Cubic NiIn4 from first principles

This crystal was modelled from CoIn4 (Pm-3m) by replacing Co by Ni.

r2SCAN: meta-GGA DFT (our DFT code), gave the structure
PBEsol: plane-wave DFT (our DFT code), relaxed for itself

Computing times, on virtual CPUs of a shared AMD EPYC server
Method | k-points | One run
r2SCAN (our DFT code) | 8×8×8 | 23 s on 1 CPU
PBEsol (our DFT code) | 8×8×8 | 23 s on 1 CPU
SCAN (VASP) | 8×8×8 | not given
r2SCAN-L (VASP) | 8×8×8 | not given
HSE06 (our DFT code) | 7×7×7 | 36 s on 4 CPUs
HISS+SOC (our DFT code) | 7×7×7 | 1.7 min on 16 CPUs
PBEsol+DMFT (w2dynamics) | 12×12×12 | not given
One run is the wall time to compute the 5-atom cell from scratch, at fixed geometry with those k-points, plus any analysis of its bands, orbitals and charges, which differs between methods. DMFT's k-points and times are for primitive cells, which can have fewer atoms, and one run covers its bands and all the iterations of its loop.

The properties listed below are for a state with no moment on Ni. The plasma energy is the unscreened one, from the bands' slopes on the Fermi surface, which was sampled on a fine grid of its own, and not on the k-mesh. It is not the plasmon's energy, which is shifted by transitions between bands. Among metals that have been measured, Drude fits to optical data mostly come within 10% of such values for simple and noble metals. They are up to about 40% lower for transition metals and their compounds, and lower still for strongly correlated ones. The product ρλ of resistivity and mean free path follows from the Fermi surface alone, which was sampled on a fine grid of its own, and not on the k-mesh. It assumes one mean free path λ for all electrons, and gives neither ρ nor λ by itself. The smaller it is, the less resistivity a thin film's or wire's surfaces add. As a guide to real films it is rough: among metals that have been measured, fits to resistivity against thickness match it for some, and are larger for most, at times tenfold.

The crystal is cubic (Pm-3m). Its primitive cell in fractional coordinates:
a, b, c = 4.958, 4.958, 4.958 Å; α, β, γ = 90°, 90°, 90°
Ni 0 0 0
In 0.5 0.5 0.5
In 0.5 0 0
In 0 0.5 0
In 0 0 0.5

Property | Method and value
Formation energy (eV/atom) | r2SCAN gives −0.019, PBEsol gives 0.002
Volume per atom (Å³) | r2SCAN gives 24.37, PBEsol gives 23.84
Drude plasma energy (mean over directions), in eV | r2SCAN gives 6.61, PBEsol gives 6.66
Resistivity times mean free path, ρλ (mean over directions), in 10⁻¹⁶ Ω m² | r2SCAN gives 10.7, PBEsol gives 10.1

It has no band gap in r2SCAN, and the states at the Fermi level are mainly In p and In s. It has none in HSE06 or HISS+SOC either. Dynamical mean-field theory (PBEsol+DMFT in w2dynamics; U = 8.5 eV and J = 0.93 eV on Ni d) describes the paramagnet at 600 K. Such results depend on U and J. The paramagnet is a Fermi liquid. It has a mass enhancement of 1.1 and no large unscreened d moment.

At 0 K, PBEsol finds an imaginary vibration in a supercell of 1080 atoms, which may only come from too few k-points.